Relaxed structures from a DFT study of interstitial Mo in GeSe (Pnma)

They can include metastable forms and reference structures, such as a clean host or a free molecule. Learned potentials proposed many of the starting structures, and made any amorphous part.

A periodic cell (Ge24MoSe24, charge +4, net moment 2 μB), relaxed in r2SCAN+rVV10 with forces of up to 0.14 eV/Å left:
49
Lattice="0 -3.7969 -9.0978 0 -11.3908 0 -10.9665 0 -4.5489" pbc="T T T"
Ge -9.762 -14.339 -13.055
Se -9.336 -12.304 -11.465
Se -9.249 -8.531 -11.414
Se -9.268 -4.749 -11.383
Ge -6.756 -12.27 -10.669
Ge -6.816 -4.694 -10.709
Ge -6.484 -8.448 -10.599
Ge -1.423 -8.58 -9.635
Ge -1.458 -12.242 -9.524
Ge -1.328 -4.911 -9.534
Se -3.961 -12.53 -9.215
Se -3.956 -8.566 -9.126
Se -7.235 -2.777 -9.064
Se -7.112 -10.367 -9.031
Se -7.149 -6.57 -9.011
Se -3.854 -4.808 -8.989
Ge -9.639 -6.631 -8.544
Ge -9.676 -2.788 -8.492
Ge -10.126 -10.393 -8.097
Ge -4.806 -10.585 -7.716
Ge -4.15 -6.755 -7.317
Ge -4.149 -2.877 -7.35
Se -1.482 -10.488 -6.976
Se -9.372 -4.697 -6.915
Se -1.542 -6.594 -6.845
Se -1.551 -2.935 -6.786
Se -9.369 -12.382 -6.745
Se -9.402 -8.393 -6.741
Ge -6.833 -12.355 -6.272
Ge -6.879 -8.391 -6.326
Ge -6.815 -4.683 -6.258
Ge -0.455 -8.383 -5.569
Ge -0.462 -12.582 -5.45
Ge -1.269 -4.782 -5.046
Se -7.269 -10.365 -4.686
Mo -1.993 -10.452 -4.573
Se -7.215 -6.572 -4.576
Se -7.114 -2.804 -4.555
Se -3.846 -8.749 -4.489
Se -3.741 -4.781 -4.514
Se -3.88 -12.161 -4.44
Ge -9.744 -6.588 -4.055
Ge -9.613 -2.796 -4.033
Ge -5.172 -10.434 -3.126
Ge -4.074 -6.703 -2.861
Ge -4.087 -2.828 -2.851
Se -1.661 -6.691 -2.221
Se -1.625 -2.872 -2.223
Se -1.44 -10.495 -2.11

A periodic cell (Ge24MoSe24, charge +2), relaxed in r2SCAN+rVV10 with forces of up to 0.12 eV/Å left:
49
Lattice="0 -3.7969 -9.0978 0 -11.3908 0 -10.9665 0 -4.5489" pbc="T T T"
Ge -10.001 -10.488 -13.002
Ge -9.972 -14.293 -12.917
Se -9.35 -8.523 -11.47
Se -9.348 -4.808 -11.368
Se -9.494 -12.305 -11.292
Ge -6.826 -4.529 -11.133
Ge -7.083 -12.227 -10.776
Ge -6.767 -8.462 -10.804
Ge -1.489 -12.398 -9.622
Ge -1.415 -8.602 -9.632
Ge -1.415 -4.808 -9.568
Se -7.073 -6.563 -9.251
Se -7.094 -2.774 -9.243
Se -7.096 -10.393 -9.14
Se -3.886 -12.441 -8.981
Se -3.826 -8.624 -8.953
Se -3.838 -4.877 -8.927
Ge -9.587 -2.848 -8.572
Ge -9.545 -10.4 -8.453
Ge -9.459 -6.713 -8.522
Ge -4.075 -10.553 -7.294
Ge -4.116 -2.968 -7.304
Ge -3.994 -6.811 -7.187
Se -9.278 -12.329 -6.861
Se -9.256 -4.755 -6.914
Se -1.527 -10.483 -6.779
Se -9.081 -8.56 -6.775
Se -1.438 -6.594 -6.832
Se -1.584 -2.865 -6.721
Ge -6.641 -7.954 -6.269
Ge -6.779 -4.681 -6.288
Ge -6.83 -12.215 -6.154
Ge -0.491 -8.448 -5.344
Ge -1.201 -4.77 -5.057
Ge -1.233 -12.334 -5.042
Se -3.504 -8.653 -4.705
Se -3.771 -12.438 -4.559
Se -3.751 -4.771 -4.581
Se -7.171 -2.81 -4.581
Se -7.295 -6.443 -4.412
Se -7.297 -10.548 -4.263
Ge -9.678 -2.778 -4.092
Mo -5.879 -8.516 -3.873
Ge -4.126 -6.724 -3.122
Ge -4.137 -10.536 -3.01
Ge -4.145 -2.924 -2.834
Se -1.792 -10.521 -2.196
Se -1.834 -6.71 -2.203
Se -1.68 -2.899 -2.177

A periodic cell (Ge24MoSe24, charge +2, net moment 2 μB), relaxed in r2SCAN+rVV10 with forces of up to 0.10 eV/Å left:
49
Lattice="0 -3.7969 -9.0978 0 -11.3908 0 -10.9665 0 -4.5489" pbc="T T T"
Ge -9.829 -14.285 -13.064
Ge -9.87 -10.511 -13.085
Se -9.372 -8.544 -11.503
Se -9.419 -4.807 -11.437
Se -9.559 -12.348 -11.349
Ge -6.918 -4.64 -11.051
Ge -6.837 -8.477 -10.818
Ge -7.193 -12.278 -10.727
Ge -1.413 -8.544 -9.567
Ge -1.421 -4.764 -9.56
Ge -1.459 -12.382 -9.535
Se -7.145 -6.578 -9.233
Se -7.179 -2.815 -9.204
Se -7.173 -10.419 -9.145
Se -3.896 -12.397 -8.978
Se -3.856 -8.594 -8.998
Se -3.866 -4.787 -9.031
Ge -9.529 -6.732 -8.481
Ge -9.639 -2.86 -8.472
Ge -9.597 -10.398 -8.4
Ge -4.087 -10.496 -7.295
Ge -4.048 -6.713 -7.298
Ge -4.178 -2.93 -7.328
Se -1.553 -10.53 -6.853
Se -1.5 -6.58 -6.886
Se -9.22 -4.779 -6.86
Se -9.239 -12.326 -6.802
Se -9.055 -8.565 -6.749
Se -1.689 -2.876 -6.704
Ge -6.542 -7.994 -6.268
Ge -6.729 -4.72 -6.29
Ge -6.754 -12.255 -6.136
Ge -0.612 -8.505 -5.439
Ge -1.259 -12.349 -5.07
Ge -1.225 -4.774 -5.078
Se -3.403 -8.553 -4.796
Se -7.12 -2.848 -4.565
Se -3.785 -12.402 -4.525
Se -3.755 -4.787 -4.495
Se -7.246 -6.506 -4.371
Se -7.274 -10.536 -4.306
Ge -9.636 -2.821 -4.142
Mo -5.798 -8.579 -3.762
Ge -3.995 -10.407 -3.103
Ge -3.989 -6.764 -3.038
Ge -4.132 -2.899 -2.777
Se -1.749 -10.449 -2.196
Se -1.673 -2.87 -2.153
Se -1.729 -6.695 -2.131

A periodic cell (Ge24MoSe24), relaxed in r2SCAN+rVV10:
49
Lattice="0 -3.7969 -9.0978 0 -11.3908 0 -10.9665 0 -4.5489" pbc="T T T"
Ge -9.805 -14.297 -13.062
Se -9.361 -8.586 -11.545
Se -9.593 -12.316 -11.411
Se -9.442 -4.866 -11.418
Ge -6.933 -4.63 -11.063
Ge -7.224 -12.282 -10.756
Ge -6.846 -8.538 -10.785
Ge -1.45 -8.496 -9.606
Ge -1.495 -4.675 -9.613
Ge -1.518 -12.347 -9.535
Se -7.142 -6.639 -9.201
Se -7.264 -2.833 -9.209
Se -7.224 -10.454 -9.119
Se -3.918 -4.721 -9.095
Se -3.962 -12.358 -8.969
Se -3.88 -8.566 -9.011
Ge -9.694 -2.901 -8.473
Ge -9.633 -10.389 -8.368
Ge -9.492 -6.811 -8.432
Ge -4.229 -2.916 -7.356
Ge -4.105 -10.428 -7.264
Ge -4.113 -6.736 -7.26
Se -1.518 -6.547 -6.961
Se -1.572 -10.563 -6.935
Se -9.225 -4.8 -6.858
Se -9.304 -12.348 -6.796
Se -8.97 -8.638 -6.69
Se -1.728 -2.861 -6.723
Ge -6.71 -4.74 -6.263
Ge -6.814 -12.183 -6.096
Ge -6.313 -8.258 -6.112
Ge -0.69 -8.533 -5.494
Ge -1.343 -12.333 -5.088
Ge -1.286 -4.767 -5.114
Se -3.422 -8.437 -5.049
Se -7.116 -2.84 -4.583
Se -3.84 -12.365 -4.531
Se -7.222 -6.531 -4.466
Se -3.801 -4.783 -4.497
Se -7.263 -10.555 -4.178
Ge -9.794 -6.717 -4.107
Ge -9.618 -2.856 -4.147
Mo -5.755 -8.564 -3.62
Ge -4.061 -10.265 -3.128
Ge -4.012 -6.865 -3.118
Ge -4.176 -2.878 -2.812
Se -1.795 -10.365 -2.3
Se -1.715 -2.814 -2.19
Se -1.761 -6.679 -2.148

A periodic cell (Ge24MoSe24, net moment 2 μB), relaxed in r2SCAN+rVV10 with forces of up to 0.12 eV/Å left:
49
Lattice="0 -3.7969 -9.0978 0 -11.3908 0 -10.9665 0 -4.5489" pbc="T T T"
Ge -9.821 -14.299 -13.094
Se -9.388 -8.571 -11.543
Se -9.457 -4.838 -11.454
Se -9.552 -12.327 -11.424
Ge -6.925 -4.629 -11.076
Ge -7.185 -12.295 -10.762
Ge -6.871 -8.502 -10.813
Ge -1.484 -4.596 -9.678
Ge -1.473 -12.366 -9.613
Ge -1.448 -8.474 -9.577
Se -7.228 -10.444 -9.16
Se -7.159 -6.627 -9.212
Se -7.251 -2.827 -9.224
Se -3.909 -4.712 -9.145
Se -3.925 -12.344 -9.012
Se -3.866 -8.54 -8.951
Ge -9.516 -6.785 -8.451
Ge -9.699 -2.892 -8.461
Ge -9.656 -10.409 -8.386
Ge -4.223 -2.927 -7.416
Ge -4.079 -10.459 -7.29
Ge -4.053 -6.739 -7.119
Se -1.569 -10.545 -6.874
Se -1.474 -6.556 -6.931
Se -9.193 -4.796 -6.864
Se -9.278 -12.351 -6.796
Se -9.009 -8.625 -6.72
Se -1.736 -2.854 -6.727
Ge -6.396 -8.159 -6.209
Ge -6.666 -4.728 -6.246
Ge -6.764 -12.26 -6.133
Ge -0.692 -8.532 -5.431
Ge -1.394 -12.334 -5.052
Se -3.496 -8.391 -5.051
Ge -1.234 -4.756 -5.131
Se -7.134 -2.843 -4.567
Se -3.88 -12.362 -4.48
Se -3.768 -4.768 -4.502
Se -7.177 -6.548 -4.442
Se -7.255 -10.605 -4.248
Ge -9.663 -2.844 -4.172
Ge -9.778 -6.718 -4.103
Mo -5.703 -8.64 -3.726
Ge -3.967 -6.832 -3.142
Ge -4.151 -2.876 -2.813
Ge -4.322 -10.58 -2.653
Se -1.847 -10.313 -2.345
Se -1.733 -6.64 -2.156
Se -1.695 -2.81 -2.18

A periodic cell (Ge24MoSe24, charge -2), relaxed in r2SCAN+rVV10 with forces of up to 0.12 eV/Å left:
49
Lattice="0 -3.7969 -9.0978 0 -11.3908 0 -10.9665 0 -4.5489" pbc="T T T"
Ge -9.819 -10.501 -13.144
Ge -9.878 -14.318 -12.965
Se -9.36 -8.556 -11.529
Se -9.397 -12.286 -11.398
Se -9.467 -4.831 -11.339
Ge -6.807 -4.684 -11.077
Ge -6.939 -12.298 -10.86
Ge -6.674 -8.433 -10.786
Ge -1.571 -12.33 -9.71
Ge -1.495 -4.628 -9.694
Ge -1.526 -8.576 -9.63
Se -7.127 -2.822 -9.283
Se -7.085 -10.422 -9.231
Se -7.073 -6.567 -9.014
Se -3.872 -4.789 -9.009
Se -3.943 -12.377 -8.919
Se -3.895 -8.52 -8.841
Ge -9.614 -2.874 -8.567
Ge -9.562 -10.408 -8.513
Ge -9.455 -6.779 -8.441
Ge -4.136 -2.966 -7.314
Ge -4.051 -10.454 -7.153
Ge -4.013 -6.745 -6.991
Se -9.289 -12.322 -6.9
Se -1.481 -10.536 -6.905
Se -1.421 -6.605 -6.907
Se -9.276 -4.726 -6.876
Se -1.6 -2.894 -6.778
Se -9.034 -8.687 -6.746
Ge -6.44 -8.196 -6.294
Ge -6.747 -4.688 -6.287
Ge -6.827 -12.223 -6.112
Ge -0.719 -8.566 -5.388
Ge -1.277 -12.364 -5.117
Ge -1.211 -4.806 -5.117
Se -3.458 -8.379 -4.984
Se -3.773 -12.397 -4.693
Se -3.774 -4.802 -4.583
Se -7.201 -2.803 -4.586
Se -7.179 -6.534 -4.549
Se -7.286 -10.6 -4.178
Ge -9.755 -2.822 -4.067
Mo -5.586 -8.671 -3.887
Ge -4.142 -2.848 -3.011
Ge -4.468 -10.721 -2.77
Ge -4.634 -6.455 -2.787
Se -1.985 -10.385 -2.329
Se -2.077 -6.629 -2.193
Se -1.748 -2.843 -2.203

A periodic cell (Ge24MoSe24, charge -2, net moment 2 μB), relaxed in r2SCAN+rVV10 with forces of up to 0.12 eV/Å left:
49
Lattice="0 -3.7969 -9.0978 0 -11.3908 0 -10.9665 0 -4.5489" pbc="T T T"
Ge -10.437 -14.29 -12.843
Se -9.188 -8.469 -11.573
Se -9.191 -12.339 -11.494
Se -9.343 -4.782 -11.456
Ge -6.737 -12.353 -10.872
Ge -6.753 -8.457 -10.894
Ge -6.822 -4.661 -10.879
Ge -1.49 -12.415 -9.56
Ge -1.33 -8.555 -9.472
Se -7.288 -10.327 -9.203
Se -7.096 -6.586 -9.186
Se -7.129 -2.804 -9.171
Se -3.822 -4.846 -9.096
Se -3.79 -8.651 -8.807
Se -3.88 -12.301 -8.736
Ge -9.608 -6.634 -8.604
Ge -9.696 -10.364 -8.539
Ge -9.622 -2.793 -8.548
Ge -4.035 -6.662 -7.269
Ge -4.005 -2.962 -7.285
Se -9.236 -12.288 -6.873
Se -1.272 -10.502 -6.883
Ge -4.453 -10.438 -6.945
Se -9.348 -8.497 -6.886
Se -9.215 -4.713 -6.897
Se -1.553 -6.744 -6.686
Se -1.488 -2.897 -6.64
Ge -6.734 -8.521 -6.447
Ge -6.687 -12.272 -6.328
Ge -6.722 -4.679 -6.248
Ge -0.858 -8.877 -5.054
Ge -0.728 -12.015 -5.024
Ge -1.185 -4.893 -5.035
Mo -2.907 -10.535 -4.808
Se -7.241 -10.373 -4.773
Se -3.866 -1.434 -4.791
Se -4.093 -8.286 -4.564
Se -7.055 -6.606 -4.622
Se -7.061 -2.775 -4.565
Se -3.681 -4.814 -4.376
Ge -9.553 -2.799 -4.164
Ge -9.502 -6.635 -4.102
Ge -5.164 -10.281 -3.343
Ge -4.028 -2.881 -2.773
Ge -4.105 -6.609 -2.673
Se -2.006 -10.407 -2.204
Se -1.541 -2.885 -2.186
Se -1.633 -6.69 -2.078
Ge -1.421 -0.885 -0.633

A periodic cell (Ge24MoSe24, charge -4), relaxed in r2SCAN+rVV10 with forces of up to 0.13 eV/Å left:
49
Lattice="0 -3.7969 -9.0978 0 -11.3908 0 -10.9665 0 -4.5489" pbc="T T T"
Ge -9.676 -10.427 -12.969
Ge -9.932 -14.238 -12.927
Se -9.426 -8.435 -11.441
Se -9.492 -4.76 -11.322
Se -9.551 -12.286 -11.227
Ge -6.963 -4.611 -11.089
Ge -6.029 -8.671 -10.881
Ge -7.133 -12.359 -10.761
Ge -1.475 -8.57 -9.671
Ge -1.488 -12.332 -9.594
Se -7.01 -10.448 -9.237
Se -7.241 -2.833 -9.155
Se -3.958 -12.594 -9.121
Se -7.189 -6.447 -9.147
Se -3.759 -4.814 -9.144
Se -3.931 -8.454 -9.005
Ge -9.472 -10.315 -8.504
Ge -9.544 -6.647 -8.447
Ge -9.715 -2.94 -8.424
Ge -4.201 -3.098 -7.368
Ge -3.95 -6.718 -7.156
Ge -4.694 -10.136 -7.123
Se -1.566 -10.613 -7.019
Se -9.343 -12.239 -6.895
Se -1.424 -6.599 -6.94
Se -8.961 -8.535 -6.769
Ge -6.442 -5.692 -6.766
Se -9.31 -4.748 -6.765
Se -1.678 -2.911 -6.757
Ge -6.37 -8.287 -6.315
Ge -6.877 -12.205 -6.027
Ge -0.669 -8.656 -5.578
Se -3.732 -8.656 -5.295
Ge -1.485 -12.29 -5.123
Ge -1.256 -4.796 -5.088
Se -3.918 -12.363 -4.564
Se -3.75 -4.897 -4.588
Se -7.142 -2.771 -4.518
Se -7.397 -10.481 -4.219
Se -7.106 -6.387 -4.053
Ge -9.599 -2.796 -4.113
Mo -5.764 -8.597 -3.76
Ge -4.086 -2.879 -3.022
Ge -4.473 -6.669 -2.796
Se -1.763 -10.34 -2.432
Ge -4.243 -9.938 -2.261
Se -1.637 -2.881 -2.28
Se -1.958 -6.689 -2.18
Ge -1.369 -0.821 -0.72

A periodic cell (Ge24MoSe24, charge -4, net moment 2 μB), relaxed in r2SCAN+rVV10 with forces of up to 0.10 eV/Å left:
49
Lattice="0 -3.7969 -9.0978 0 -11.3908 0 -10.9665 0 -4.5489" pbc="T T T"
Ge -9.871 -14.233 -12.973
Ge -9.658 -10.415 -12.956
Se -9.463 -8.422 -11.412
Se -9.483 -4.752 -11.365
Se -9.548 -12.309 -11.234
Ge -6.919 -4.64 -11.132
Ge -5.914 -8.708 -10.843
Ge -7.144 -12.353 -10.742
Ge -1.435 -8.577 -9.657
Ge -1.514 -12.393 -9.627
Se -3.955 -12.58 -9.159
Se -7.009 -10.454 -9.212
Se -7.18 -6.462 -9.163
Se -3.776 -4.808 -9.163
Se -7.211 -2.869 -9.188
Se -3.896 -8.466 -8.965
Ge -9.48 -10.335 -8.507
Ge -9.544 -6.662 -8.469
Ge -9.682 -2.949 -8.446
Ge -4.195 -3.066 -7.416
Ge -4.804 -10.065 -7.099
Ge -3.953 -6.705 -7.122
Se -1.554 -10.598 -6.994
Se -9.326 -12.263 -6.899
Se -1.458 -6.595 -6.909
Se -8.991 -8.531 -6.774
Ge -6.505 -5.62 -6.827
Se -9.272 -4.768 -6.782
Se -1.688 -2.901 -6.753
Ge -6.455 -8.186 -6.336
Ge -6.836 -12.288 -6.032
Ge -0.693 -8.671 -5.536
Se -3.741 -8.659 -5.27
Ge -1.497 -12.269 -5.122
Ge -1.268 -4.777 -5.091
Se -3.756 -4.86 -4.571
Se -3.945 -12.345 -4.532
Se -7.156 -2.796 -4.49
Se -7.323 -10.512 -4.244
Ge -9.63 -2.797 -4.112
Se -7.122 -6.318 -3.982
Mo -5.762 -8.481 -3.798
Ge -4.08 -2.858 -2.978
Ge -4.347 -6.646 -2.772
Se -1.828 -10.351 -2.441
Ge -4.373 -10.144 -2.278
Se -1.621 -2.898 -2.269
Se -1.903 -6.696 -2.188
Ge -1.378 -0.821 -0.726

A periodic cell (Ge24MoSe24, charge +6), relaxed in r2SCAN+rVV10:
49
Lattice="0 -3.7969 -9.0978 0 -11.3908 0 -10.9665 0 -4.5489" pbc="T T T"
Se -9.43 -12.364 -11.594
Se -9.387 -8.464 -11.596
Se -9.374 -4.743 -11.469
Ge -6.918 -4.606 -10.938
Ge -6.965 -12.191 -10.797
Ge -6.897 -8.477 -10.821
Ge -1.554 -12.26 -9.333
Ge -1.755 -8.584 -9.311
Ge -1.423 -4.987 -9.292
Se -7.565 -10.335 -9.159
Se -4.246 -8.634 -9.183
Se -7.248 -6.532 -9.21
Se -7.332 -2.741 -9.203
Se -4.034 -12.432 -9.001
Se -3.951 -4.75 -8.996
Ge -9.645 -6.615 -8.484
Ge -9.64 -2.735 -8.437
Ge -9.847 -10.366 -8.241
Ge -4.811 -6.7 -7.58
Ge -4.315 -10.473 -7.376
Ge -4.22 -2.882 -7.238
Se -1.703 -10.444 -7.039
Se -9.403 -4.69 -6.904
Se -9.324 -12.303 -6.768
Se -9.413 -8.431 -6.77
Se -1.741 -6.628 -6.723
Se -1.578 -2.912 -6.695
Ge -6.764 -12.246 -6.23
Ge -6.887 -8.468 -6.205
Ge -6.839 -4.67 -6.232
Ge -0.344 -8.163 -5.487
Ge -0.35 -12.674 -5.371
Ge -1.286 -4.792 -5.025
Se -7.172 -10.364 -4.551
Se -7.305 -6.554 -4.558
Se -7.156 -2.79 -4.573
Se -3.403 -12.23 -4.516
Mo -1.424 -10.396 -4.515
Se -3.409 -8.676 -4.517
Se -3.714 -4.779 -4.383
Ge -9.824 -6.625 -4.153
Ge -9.658 -2.715 -4.171
Ge -9.696 -10.554 -4.131
Ge -4.018 -10.479 -2.949
Ge -3.985 -6.736 -2.79
Ge -3.975 -2.778 -2.797
Se -1.635 -10.545 -2.061
Se -1.599 -2.926 -1.968
Se -1.637 -6.631 -1.94

A periodic cell (Ge24MoSe24, charge -3, net moment 1 μB), relaxed in r2SCAN+rVV10:
49
Lattice="0 -3.7969 -9.0978 0 -11.3908 0 -10.9665 0 -4.5489" pbc="T T T"
Ge -9.655 -10.447 -12.955
Ge -9.976 -14.229 -12.894
Se -9.444 -8.437 -11.444
Se -9.513 -4.77 -11.33
Se -9.576 -12.286 -11.18
Ge -6.984 -4.629 -11.107
Ge -5.917 -8.666 -10.815
Ge -7.165 -12.365 -10.73
Ge -1.424 -12.326 -9.632
Se -6.98 -10.462 -9.211
Se -7.17 -6.455 -9.167
Se -3.769 -4.788 -9.203
Se -7.205 -2.861 -9.158
Se -3.889 -12.56 -9.11
Se -3.896 -8.505 -8.996
Ge -9.448 -10.322 -8.518
Ge -9.541 -6.658 -8.471
Ge -9.663 -2.951 -8.437
Ge -4.19 -3.091 -7.407
Ge -3.971 -6.727 -7.195
Ge -4.776 -10.111 -7.096
Se -1.595 -10.619 -6.988
Se -9.347 -12.246 -6.905
Se -1.476 -6.618 -6.942
Se -8.978 -8.525 -6.779
Ge -6.496 -5.625 -6.812
Se -9.241 -4.782 -6.773
Se -1.695 -2.923 -6.736
Ge -6.436 -8.22 -6.344
Ge -6.878 -12.238 -6.019
Ge -0.675 -8.678 -5.568
Se -3.749 -8.643 -5.277
Ge -1.518 -12.292 -5.098
Ge -1.297 -4.832 -5.085
Se -3.794 -4.875 -4.607
Se -3.957 -12.377 -4.536
Se -7.16 -2.777 -4.502
Se -7.422 -10.476 -4.224
Ge -9.627 -2.801 -4.121
Se -7.114 -6.403 -4
Mo -5.76 -8.578 -3.772
Ge -4.085 -2.881 -2.99
Ge -4.391 -6.618 -2.809
Se -1.784 -10.346 -2.441
Se -1.615 -2.903 -2.295
Ge -4.208 -9.849 -2.246
Se -1.906 -6.684 -2.214
Ge -1.368 -0.843 -0.726
Ge -1.421 -4.773 -0.595

A periodic cell (Ge24MoSe24, charge -3, net moment 3 μB), relaxed in r2SCAN+rVV10 with forces of up to 0.16 eV/Å left:
49
Lattice="0 -3.7969 -9.0978 0 -11.3908 0 -10.9665 0 -4.5489" pbc="T T T"
Ge -9.903 -14.205 -12.948
Ge -9.699 -10.412 -12.921
Se -9.476 -8.426 -11.38
Se -9.488 -4.746 -11.365
Se -9.563 -12.306 -11.201
Ge -6.94 -4.65 -11.181
Ge -7.152 -12.306 -10.753
Ge -5.831 -8.636 -10.755
Ge -1.497 -12.402 -9.636
Se -3.942 -12.569 -9.167
Se -7.019 -10.438 -9.196
Se -7.142 -6.469 -9.208
Se -3.774 -4.815 -9.164
Se -7.163 -2.856 -9.229
Se -3.869 -8.505 -8.969
Ge -9.487 -10.353 -8.492
Ge -9.528 -6.681 -8.526
Ge -9.618 -2.927 -8.481
Ge -4.192 -3.039 -7.43
Ge -3.971 -6.683 -7.205
Ge -4.849 -10.062 -7.074
Se -1.582 -10.607 -6.954
Se -9.31 -12.273 -6.878
Se -1.49 -6.622 -6.912
Se -9.01 -8.523 -6.795
Ge -6.558 -5.601 -6.823
Se -9.232 -4.79 -6.834
Se -1.696 -2.909 -6.739
Ge -6.49 -8.165 -6.381
Ge -6.832 -12.27 -6.009
Ge -0.703 -8.682 -5.514
Se -3.773 -8.673 -5.243
Ge -1.5 -12.285 -5.094
Ge -1.287 -4.809 -5.098
Se -3.775 -4.877 -4.577
Se -3.962 -12.369 -4.487
Se -7.159 -2.781 -4.458
Se -7.338 -10.464 -4.245
Ge -9.637 -2.807 -4.089
Se -7.176 -6.305 -4.006
Mo -5.804 -8.431 -3.839
Ge -4.055 -2.901 -2.96
Ge -4.302 -6.618 -2.747
Se -1.816 -10.378 -2.428
Ge -4.348 -10.16 -2.288
Se -1.589 -2.925 -2.269
Se -1.87 -6.713 -2.218
Ge -1.362 -0.848 -0.706
Ge -1.386 -4.795 -0.586

A periodic cell (Ge24MoSe24, charge +1, net moment 1 μB), relaxed in r2SCAN+rVV10 with forces of up to 0.11 eV/Å left:
49
Lattice="0 -3.7969 -9.0978 0 -11.3908 0 -10.9665 0 -4.5489" pbc="T T T"
Ge -9.834 -14.291 -13.08
Ge -9.859 -10.506 -13.146
Se -9.375 -8.561 -11.526
Se -9.561 -12.331 -11.393
Se -9.426 -4.824 -11.437
Ge -6.915 -4.615 -11.103
Ge -7.19 -12.274 -10.759
Ge -6.854 -8.491 -10.798
Ge -1.512 -12.365 -9.551
Ge -1.465 -8.537 -9.591
Ge -1.493 -4.738 -9.559
Se -7.171 -6.597 -9.235
Se -7.215 -2.82 -9.23
Se -7.2 -10.432 -9.141
Se -3.95 -12.395 -8.983
Se -3.89 -8.588 -8.971
Se -3.916 -4.793 -8.993
Ge -9.527 -6.772 -8.465
Ge -9.665 -2.886 -8.5
Ge -9.622 -10.397 -8.401
Ge -4.105 -10.507 -7.283
Ge -4.198 -2.926 -7.313
Ge -4.039 -6.759 -7.211
Se -1.557 -10.536 -6.899
Se -1.47 -6.565 -6.915
Se -9.239 -4.789 -6.875
Se -9.3 -12.344 -6.821
Se -9.03 -8.601 -6.726
Se -1.684 -2.868 -6.727
Ge -6.741 -4.729 -6.276
Ge -6.479 -8.039 -6.201
Ge -6.817 -12.229 -6.148
Ge -0.613 -8.51 -5.457
Ge -1.27 -12.33 -5.101
Ge -1.235 -4.76 -5.095
Se -3.395 -8.525 -4.903
Se -7.139 -2.832 -4.581
Se -3.798 -12.384 -4.543
Se -3.776 -4.771 -4.531
Se -7.258 -6.492 -4.405
Se -7.278 -10.578 -4.252
Ge -9.646 -2.831 -4.148
Mo -5.811 -8.561 -3.747
Ge -4.035 -10.347 -3.148
Ge -4.056 -6.801 -3.142
Ge -4.184 -2.883 -2.811
Se -1.805 -10.428 -2.225
Se -1.735 -2.841 -2.159
Se -1.813 -6.686 -2.149

A periodic cell (Ge24MoSe24, charge +1, net moment 3 μB), relaxed in r2SCAN+rVV10 with forces of up to 0.12 eV/Å left:
49
Lattice="0 -3.7969 -9.0978 0 -11.3908 0 -10.9665 0 -4.5489" pbc="T T T"
Ge -9.844 -10.511 -13.155
Ge -9.832 -14.279 -13.099
Se -9.389 -8.555 -11.538
Se -9.448 -4.805 -11.468
Se -9.541 -12.331 -11.402
Ge -6.919 -4.603 -11.083
Ge -7.165 -12.273 -10.772
Ge -6.851 -8.481 -10.845
Ge -1.501 -12.409 -9.592
Ge -1.436 -8.515 -9.587
Ge -1.475 -4.674 -9.613
Se -7.149 -6.589 -9.259
Se -7.196 -10.422 -9.175
Se -7.209 -2.807 -9.238
Se -3.931 -12.378 -8.989
Se -3.858 -8.579 -8.965
Se -3.889 -4.802 -8.974
Ge -9.521 -6.741 -8.504
Ge -9.676 -2.851 -8.493
Ge -9.627 -10.408 -8.419
Ge -4.086 -10.485 -7.284
Ge -4.192 -2.926 -7.329
Ge -4.015 -6.776 -7.157
Se -1.569 -10.534 -6.856
Se -1.458 -6.573 -6.905
Se -9.208 -4.771 -6.897
Se -9.247 -12.329 -6.819
Se -9.047 -8.582 -6.771
Se -1.701 -2.843 -6.704
Ge -6.506 -8.066 -6.296
Ge -6.715 -4.672 -6.263
Ge -6.738 -12.253 -6.141
Ge -0.632 -8.516 -5.44
Ge -1.198 -4.756 -5.111
Ge -1.371 -12.314 -5.035
Se -3.437 -8.496 -4.872
Se -7.157 -2.825 -4.558
Se -3.883 -12.395 -4.519
Se -7.242 -6.506 -4.461
Se -3.737 -4.775 -4.54
Se -7.267 -10.558 -4.309
Ge -9.691 -2.822 -4.166
Mo -5.727 -8.598 -3.818
Ge -3.969 -6.781 -3.114
Ge -4.156 -2.908 -2.84
Ge -4.379 -10.672 -2.714
Se -1.918 -10.409 -2.253
Se -1.711 -2.836 -2.166
Se -1.738 -6.674 -2.147

A periodic cell (Ge24MoSe24, charge +3, net moment 3 μB), relaxed in r2SCAN+rVV10:
49
Lattice="0 -3.7969 -9.0978 0 -11.3908 0 -10.9665 0 -4.5489" pbc="T T T"
Se -9.404 -12.349 -11.575
Se -9.399 -8.491 -11.558
Se -9.33 -4.719 -11.489
Ge -6.922 -8.48 -10.767
Ge -6.878 -4.692 -10.844
Ge -6.916 -12.209 -10.735
Ge -1.495 -12.332 -9.501
Ge -1.517 -8.568 -9.525
Ge -1.438 -4.886 -9.503
Se -7.325 -6.583 -9.153
Se -7.279 -2.771 -9.157
Se -7.496 -10.346 -9.097
Se -4 -8.569 -9.084
Se -3.981 -12.426 -9.047
Se -3.923 -4.835 -8.871
Ge -9.755 -6.585 -8.51
Ge -9.634 -2.778 -8.442
Ge -9.866 -10.406 -8.278
Ge -4.187 -10.486 -7.384
Ge -4.168 -2.853 -7.258
Ge -4.216 -6.797 -7.242
Se -1.641 -10.504 -7.06
Se -9.339 -12.322 -6.772
Se -9.458 -8.456 -6.809
Se -1.61 -6.626 -6.804
Se -9.374 -4.655 -6.84
Se -1.538 -2.972 -6.777
Ge -6.906 -8.425 -6.301
Ge -6.751 -12.251 -6.242
Ge -6.803 -4.657 -6.228
Ge -0.368 -12.732 -5.42
Ge -0.448 -8.261 -5.409
Ge -1.314 -4.812 -5.047
Se -7.177 -10.336 -4.602
Se -7.325 -6.562 -4.597
Se -3.596 -12.207 -4.545
Mo -1.49 -10.555 -4.536
Se -3.521 -8.765 -4.516
Se -3.767 -4.806 -4.503
Se -7.095 -2.773 -4.539
Ge -9.616 -2.728 -4.179
Ge -9.679 -10.529 -4.145
Ge -9.868 -6.592 -4.14
Ge -4.443 -10.497 -2.931
Ge -4.043 -6.805 -2.897
Ge -4.057 -2.791 -2.913
Se -1.657 -2.878 -2.179
Se -1.677 -6.678 -2.119
Se -1.906 -10.533 -2.013
